Relaxed structures: MoN

A uniaxial stress strained MoN along [11-20]. Positive strain is tensile. The atoms and the rest of the lattice relaxed, so that the only stress is the imposed one.

MoN (P63/mmc), +1.5% uniaxial strain along [11-20], relaxed in PBEsol (VASP):
{"group": "Cmcm", "cell": {"a": 2.875, "b": 4.887, "c": 5.621}, "sites": [["Mo", "4a", 0, 0, 0], ["N", "4c", 0, 0.3358, 0.25]]}

MoN (P63/mmc), +3% uniaxial strain along [11-20], relaxed in PBEsol (VASP):
{"group": "Cmcm", "cell": {"a": 2.918, "b": 4.866, "c": 5.604}, "sites": [["Mo", "4a", 0, 0, 0], ["N", "4c", 0, 0.3382, 0.25]]}

MoN (P63/mmc), +4.5% uniaxial strain along [11-20], relaxed in PBEsol (VASP):
{"group": "Cmcm", "cell": {"a": 2.96, "b": 4.846, "c": 5.587}, "sites": [["Mo", "4a", 0, 0, 0], ["N", "4c", 0, 0.3405, 0.25]]}

MoN (P63/mmc), +4.5% uniaxial strain along [11-20], other dimensions held, relaxed in PBEsol (VASP):
{"group": "Cmcm", "cell": {"a": 2.96, "b": 4.907, "c": 5.639}, "sites": [["Mo", "4a", 0, 0, 0], ["N", "4c", 0, 0.3386, 0.25]]}
